Crystal record: Mn2FePt3 (Pmmm)

This crystal was modelled from Mn2FeNi3 (Pmmm; itself made from NiMn by substitution) by replacing Ni by Pt.

How was it computed?
VASP relaxed the cell in PBEsol, with PBE PAW potentials (Mn_pv, Fe, Pt), a 500 eV cutoff, Gaussian smearing of 0.1 eV. That geometry also served for LAK (VASP).

Computing times, on virtual CPUs of a shared server
Method | k-points | One run
PBEsol (VASP) | 15×10×5 | 2.8 min on 6 CPUs
LAK (VASP) | 15×10×5 | 12 min on 8 CPUs
One run is the wall time to compute the 6-atom cell from scratch, at fixed geometry with those k-points, plus any analysis of its bands, orbitals and charges, which differs between methods.

The density of states is a broadened average over interpolated bands, and can be 20% or more from the value at the Fermi level itself. The formation energy's elemental references include antiferromagnetic fcc Mn. Bulk Mn2FePt3 was computed with parallel spins. At its relaxed geometry under PBEsol, one antiparallel start ends about 235 meV per magnetic atom lower, so the moment, gap and stability given are not the ground state's.

Where are the atoms?
Orthorhombic, Pmmm (No. 47), with a = 2.781 Å, b = 3.628 Å, c = 8.302 Å
Mn 2q (0, 0, 0.171)
Fe 1c (0, 0, 1/2)
Pt 1f (1/2, 1/2, 0), 2t (1/2, 1/2, 0.336)

What does the calculation predict?
Formation energy (eV/atom): PBEsol gives −0.209
Spin moment per atom (μB): PBEsol gives 1.88, LAK gives 2.06
Volume per atom (Å³): PBEsol gives 13.96
Density of states at E_F (states/eV per atom): PBEsol gives 0.94, LAK gives 0.40

It has no band gap in PBEsol, and the states at the Fermi level are mainly Mn d, Fe d and Pt d. The machine-learned potential PET-OMat-S has no result, as it relaxes the parent to another structure.